Relaxed structures: Mg2Cd2Se3Te

One point defect at a time was put into Mg2Cd2Se3Te: Cd-on-Mg antisite (site 1 of 2); Se vacancy (next to 1 Cd and 3 Mg); Cd vacancy (next to 2 Se and 2 Te). The perfect cell has 32 atoms. Its lattice was held, and the atoms relaxed.

A neutral Cd-on-Mg antisite (site 1 of 2) in Mg2Cd2Se3Te (Cm), 32-atom cell, relaxed in HSE06:
32
Lattice="5.9024 -2.1842 7.3865 7.2356 6.5526 -0.0172 -8.5688 2.1842 7.4208" pbc="T T T"
Se 0.588 2.172 1.374
Cd 3.225 2.165 1.735
Te 3.936 4.367 3.288
Mg -0.48 2.192 3.736
Cd 6.714 4.368 3.713
Se 0.046 0.047 5.113
Se 7.28 2.138 5.099
Se 0.033 4.371 5.072
Mg 2.554 0.005 5.66
Mg -4.691 2.181 5.67
Mg 2.534 4.369 5.676
Se 10.457 4.37 6.835
Se 3.226 2.188 6.864
Se -4.01 4.361 6.871
Se 3.228 6.555 6.853
Cd 13.084 4.371 7.319
Cd 5.847 2.18 7.371
Cd -1.386 4.359 7.36
Cd 5.848 6.564 7.366
Se -0.708 6.552 8.725
Se -0.735 2.192 8.785
Se 6.49 4.374 8.759
Cd 9.127 4.386 9.122
Cd 1.902 2.186 9.158
Cd 1.917 6.553 9.154
Te 2.673 -0.001 10.705
Te -4.562 2.185 10.726
Te 2.672 4.369 10.71
Mg -1.813 2.177 11.143
Mg 5.422 4.368 11.123
Se -1.294 -0.004 12.473
Mg 1.219 4.366 13.065

A neutral Cd-on-Mg antisite (site 1 of 2) in Mg2Cd2Se3Te (Cm), 32-atom cell, relaxed in PBEsol:
32
Lattice="5.8552 -2.1749 7.3249 7.1792 6.525 -0.0182 -8.5028 2.1746 7.361" pbc="T T T"
Se 0.591 2.166 1.345
Cd 3.202 2.16 1.72
Te 3.9 4.349 3.256
Mg -0.474 2.178 3.701
Cd 6.655 4.35 3.674
Se 0.022 4.35 5.037
Se 0.031 0.032 5.068
Se 7.208 2.145 5.052
Mg 2.529 -0.001 5.623
Mg -4.658 2.174 5.639
Mg 2.513 4.349 5.645
Se 3.21 2.173 6.814
Se -3.969 4.348 6.822
Se 10.389 4.351 6.79
Se 3.212 6.528 6.807
Cd 5.806 2.172 7.308
Cd -1.371 4.343 7.305
Cd 12.988 4.351 7.265
Cd 5.806 6.533 7.305
Se -0.724 2.181 8.693
Se 6.445 4.354 8.669
Se -0.703 6.523 8.652
Cd 9.055 4.365 9.047
Cd 1.886 2.174 9.08
Cd 1.899 6.525 9.08
Te 2.64 -0.001 10.61
Te -4.538 2.177 10.628
Te 2.641 4.349 10.611
Mg -1.798 2.172 11.045
Mg 5.382 4.349 11.028
Se -1.299 -0.002 12.377
Mg 1.204 4.353 12.967

A neutral Cd-on-Mg antisite (site 1 of 2) in Mg2Cd2Se3Te (Cm), 32-atom cell, relaxed in r2SCAN:
32
Lattice="5.8943 -2.1826 7.3718 7.2293 6.5477 -0.02 -8.5643 2.1826 7.4118" pbc="T T T"
Se 0.584 2.17 1.371
Cd 3.22 2.164 1.729
Te 3.933 4.364 3.283
Mg -0.479 2.19 3.731
Cd 6.711 4.365 3.706
Se 0.047 0.049 5.105
Se 7.274 2.135 5.088
Se 0.035 4.368 5.062
Mg 2.549 0.005 5.654
Mg -4.69 2.18 5.667
Mg 2.531 4.365 5.67
Se 3.22 2.186 6.849
Se 10.445 4.367 6.818
Se 3.221 6.55 6.84
Se -4.01 4.358 6.859
Cd -1.388 4.354 7.345
Cd 13.069 4.369 7.298
Cd 5.838 6.558 7.349
Cd 5.839 2.179 7.355
Se 6.478 4.371 8.741
Se -0.714 6.547 8.707
Se -0.741 2.19 8.77
Cd 1.895 2.183 9.14
Cd 9.114 4.383 9.102
Cd 1.909 6.548 9.138
Te 2.667 -0.001 10.688
Te -4.562 2.184 10.711
Te 2.665 4.365 10.692
Mg -1.814 2.175 11.125
Mg 5.415 4.365 11.104
Se -1.296 -0.004 12.451
Mg 1.213 4.363 13.047

A neutral Se vacancy (next to 1 Cd and 3 Mg) in Mg2Cd2Se3Te (Cm), 32-atom cell, relaxed in HSE06:
31
Lattice="5.9024 -2.1842 7.3865 7.2356 6.5526 -0.0172 -8.5688 2.1842 7.4208" pbc="T T T"
Cd 7.204 6.52 -0.004
Se 0.675 2.203 1.351
Cd 3.39 2.205 1.705
Te 3.848 4.367 3.431
Mg -0.549 1.777 3.531
Mg 6.673 4.294 3.707
Se 0.012 -0.106 5.137
Se 7.266 2.17 5.099
Mg 2.544 -0.014 5.677
Mg -4.643 2.253 5.779
Mg 2.246 4.414 5.769
Cd -0.789 4.478 6.664
Se 3.148 2.213 6.855
Se -3.788 4.399 6.886
Se 10.458 4.369 6.892
Se 3.166 6.555 6.908
Cd 5.781 2.201 7.35
Cd -1.435 0.037 7.471
Se -0.759 2.288 8.691
Se 6.466 4.353 8.829
Se -0.798 6.493 8.765
Cd 1.831 2.181 9.157
Cd 9.122 4.355 9.182
Cd 1.808 6.578 9.208
Te 2.666 0.023 10.746
Te -4.555 2.194 10.749
Te 2.65 4.358 10.743
Mg -1.784 2.218 11.08
Mg 5.367 4.52 11.161
Se -1.255 0.064 12.521
Mg 1.221 4.33 13.132

A neutral Se vacancy (next to 1 Cd and 3 Mg) in Mg2Cd2Se3Te (Cm), 32-atom cell, relaxed in PBEsol:
31
Lattice="5.8552 -2.1749 7.3249 7.1792 6.525 -0.0182 -8.5028 2.1746 7.361" pbc="T T T"
Cd 7.159 6.504 0.029
Se 0.681 2.208 1.352
Cd 3.367 2.201 1.687
Te 3.804 4.343 3.405
Mg -0.501 1.934 3.609
Mg 6.626 4.29 3.649
Se -0.001 -0.088 5.09
Se 7.201 2.166 5.052
Mg 2.52 -0.018 5.646
Mg -4.612 2.236 5.744
Mg 2.173 4.372 5.725
Cd -0.828 4.403 6.598
Se 3.138 2.205 6.804
Se 10.395 4.346 6.847
Se -3.717 4.373 6.838
Se 3.142 6.502 6.841
Cd 5.75 2.194 7.295
Cd 5.757 6.541 7.377
Se -0.763 2.284 8.571
Se -0.789 6.423 8.635
Se 6.43 4.337 8.747
Cd 1.805 2.16 9.073
Cd 9.067 4.338 9.114
Cd 1.792 6.542 9.115
Te -4.537 2.177 10.642
Te 2.609 4.333 10.636
Te 2.642 0.031 10.653
Mg -1.771 2.206 10.975
Mg 5.322 4.476 11.082
Se -1.264 0.066 12.433
Mg 1.211 4.309 13.037

A neutral Se vacancy (next to 1 Cd and 3 Mg) in Mg2Cd2Se3Te (Cm), 32-atom cell, relaxed in r2SCAN:
31
Lattice="5.8943 -2.1826 7.3718 7.2293 6.5477 -0.02 -8.5643 2.1826 7.4118" pbc="T T T"
Cd 7.201 6.514 -0.004
Se 0.675 2.204 1.351
Cd 3.39 2.202 1.694
Te 3.841 4.361 3.428
Mg -0.543 1.791 3.537
Mg 6.667 4.289 3.695
Se 0.009 -0.107 5.128
Se 7.262 2.168 5.087
Mg 2.536 -0.016 5.674
Mg -4.64 2.253 5.778
Mg 2.245 4.406 5.769
Cd -0.774 4.472 6.613
Se 3.139 2.208 6.847
Se -3.771 4.395 6.876
Se 10.448 4.365 6.877
Se 3.155 6.548 6.897
Cd 5.773 2.2 7.333
Cd -1.439 0.038 7.459
Se -0.773 2.3 8.664
Se -0.811 6.472 8.741
Se 6.454 4.35 8.814
Cd 1.812 2.178 9.144
Cd 9.111 4.352 9.164
Cd 1.79 6.574 9.192
Te 2.662 0.026 10.73
Te -4.558 2.191 10.736
Te 2.64 4.356 10.724
Mg -1.785 2.217 11.059
Mg 5.356 4.516 11.145
Se -1.255 0.067 12.5
Mg 1.217 4.325 13.118

A neutral Cd vacancy (next to 2 Se and 2 Te) in Mg2Cd2Se3Te (Cm), 32-atom cell, relaxed in HSE06:
31
Lattice="5.9024 -2.1842 7.3865 7.2356 6.5526 -0.0172 -8.5688 2.1842 7.4208" pbc="T T T"
Se 0.534 2.164 1.368
Cd 3.108 2.45 1.431
Te 3.987 4.227 3.35
Mg 6.787 4.348 3.64
Mg -0.433 2.215 3.782
Se 7.244 2.145 5.044
Se 0.077 -0.014 5.052
Se -0.023 4.435 5.075
Mg 2.601 -0.145 5.61
Mg 2.492 4.476 5.708
Mg -4.611 2.094 5.776
Se 3.23 2.158 6.735
Se -3.962 4.43 6.753
Se 10.429 4.355 7.008
Se 3.229 6.529 6.962
Cd 5.794 6.524 7.279
Cd 5.857 2.218 7.365
Cd -1.347 4.521 7.459
Cd -1.388 8.577 7.459
Se -0.815 2.201 8.783
Se 6.49 4.382 8.809
Se -0.56 6.552 8.849
Cd 1.758 1.942 8.87
Cd 9.113 4.352 9.303
Te 2.657 5.15 10.639
Te 2.689 0.118 10.733
Te -4.55 1.395 10.654
Mg -1.815 2.057 11.213
Mg 5.388 4.491 11.178
Se -1.204 -0.006 12.614
Mg 1.219 4.501 13.004

A neutral Cd vacancy (next to 2 Se and 2 Te) in Mg2Cd2Se3Te (Cm), 32-atom cell, relaxed in PBEsol:
31
Lattice="5.8552 -2.1749 7.3249 7.1792 6.525 -0.0182 -8.5028 2.1746 7.361" pbc="T T T"
Se 0.527 2.141 1.341
Cd 3.088 2.409 1.439
Te 3.954 4.216 3.323
Mg 6.752 4.328 3.592
Mg -0.428 2.206 3.756
Se 0.073 -0.018 5.016
Se 7.17 2.131 4.999
Se -0.035 4.423 5.042
Mg 2.599 -0.137 5.564
Mg -4.581 2.07 5.75
Mg 2.472 4.474 5.685
Se 3.221 2.161 6.693
Se -3.918 4.401 6.712
Se 10.362 4.327 6.95
Se 3.197 6.504 6.987
Cd 5.761 6.505 7.216
Cd 5.826 2.206 7.31
Cd -1.334 4.512 7.408
Cd -1.376 8.522 7.405
Se -0.809 2.201 8.694
Se 6.445 4.369 8.718
Cd 1.755 1.994 8.824
Se -0.474 6.523 8.765
Cd 9.041 4.335 9.221
Te -4.561 1.4 10.499
Te 2.591 5.099 10.488
Te 2.653 0.12 10.642
Mg -1.834 2.046 11.108
Mg 5.318 4.47 11.073
Se -1.218 -0.009 12.515
Mg 1.207 4.467 12.891

A neutral Cd vacancy (next to 2 Se and 2 Te) in Mg2Cd2Se3Te (Cm), 32-atom cell, relaxed in r2SCAN:
31
Lattice="5.8943 -2.1826 7.3718 7.2293 6.5477 -0.02 -8.5643 2.1826 7.4118" pbc="T T T"
Se 0.531 2.151 1.367
Cd 3.114 2.384 1.452
Te 3.983 4.215 3.337
Mg 6.782 4.343 3.63
Mg -0.439 2.213 3.778
Se 0.075 -0.014 5.04
Se 7.232 2.14 5.03
Se -0.019 4.431 5.066
Mg 2.595 -0.134 5.606
Mg 2.495 4.468 5.701
Mg -4.611 2.092 5.766
Se 3.23 2.161 6.734
Se -3.961 4.419 6.747
Se 3.227 6.525 6.947
Se 10.412 4.35 6.983
Cd 5.794 6.525 7.265
Cd 5.859 2.213 7.355
Cd -1.349 4.519 7.445
Cd -1.396 8.565 7.442
Se -0.816 2.206 8.769
Se 6.481 4.381 8.791
Se -0.553 6.547 8.833
Cd 1.765 2.023 8.888
Cd 9.102 4.351 9.281
Te -4.569 1.413 10.613
Te 2.636 5.122 10.603
Te 2.678 0.133 10.707
Mg -1.826 2.058 11.188
Mg 5.378 4.483 11.156
Se -1.212 -0.005 12.589
Mg 1.206 4.485 12.989
